Relaxed structures: K2OsBr6

The amount of S in K2OsBr6 was varied, by putting it in place of one Br atom in cells of 36 and 9 atoms. In each cell the atoms and the lattice relaxed.

K2OsBr6 (Fm-3m), spin-polarized, relaxed in WC (GPAW):
{"group": "Fm-3m", "cell": {"a": 10.214}, "sites": [["Br", "24e", 0, 0, 0.2426], ["K", "8c", 0.25, 0.25, 0.25], ["Os", "4a", 0, 0, 0]]}

K2OsBr6 (Fm-3m), spin-polarized, relaxed in LAK (VASP):
{"group": "Fm-3m", "cell": {"a": 10.356}, "sites": [["Br", "24e", 0, 0, 0.2427], ["K", "8c", 0.25, 0.25, 0.25], ["Os", "4a", 0, 0, 0]]}

S substituting for Br in K2OsBr6 (Fm-3m), 16.7% S, spin-polarized, relaxed in r2SCAN (VASP):
9
Lattice="-0.4779 5.9327 3.8155 0 0 7.6309 5.7527 1.527 3.8155" pbc="T T T"
K 1.298 1.836 3.815
Br 4.287 2.555 5.605
Br 0.98 4.894 5.605
Os 0.104 0.147 7.631
S 1.326 1.875 7.631
Br 3.902 5.519 7.631
Br 4.287 2.555 9.657
Br 0.98 4.894 9.657
K 3.936 5.566 11.446

S substituting for Br in K2OsBr6 (Fm-3m), 16.7% S, spin-polarized, relaxed in PBEsol (VASP):
9
Lattice="-0.5473 5.7789 3.7834 0 0 7.5667 5.6309 1.4103 3.7834" pbc="T T T"
K 1.251 1.768 3.783
Br 4.175 2.429 5.56
Br 0.898 4.745 5.56
Os 0.097 0.137 7.567
S 1.328 1.878 7.567
Br 3.721 5.262 7.567
Br 4.175 2.429 9.573
Br 0.898 4.745 9.573
K 3.792 5.363 11.35

S substituting for Br in K2OsBr6 (Fm-3m), 16.7% S, spin-polarized, relaxed in WC (GPAW):
9
Lattice="-0.5519 5.7758 3.7853 0 0 7.5705 5.6294 1.4049 3.7853" pbc="T T T"
K 1.25 1.768 3.785
Br 4.171 2.426 5.565
Br 0.896 4.741 5.565
Os 0.098 0.139 7.571
S 1.324 1.873 7.571
Br 3.713 5.251 7.571
Br 4.171 2.426 9.576
Br 0.896 4.741 9.576
K 3.789 5.358 11.356

S substituting for Br in K2OsBr6 (Fm-3m), 16.7% S, spin-polarized, relaxed in LAK (VASP):
9
Lattice="-0.4701 5.9558 3.8224 0 0 7.6448 5.7719 1.5421 3.8224" pbc="T T T"
K 1.305 1.846 3.822
Br 4.29 2.576 5.629
Br 0.998 4.904 5.629
Os 0.114 0.161 7.645
S 1.34 1.895 7.645
Br 3.915 5.536 7.645
Br 4.29 2.576 9.661
Br 0.998 4.904 9.661
K 3.956 5.595 11.467
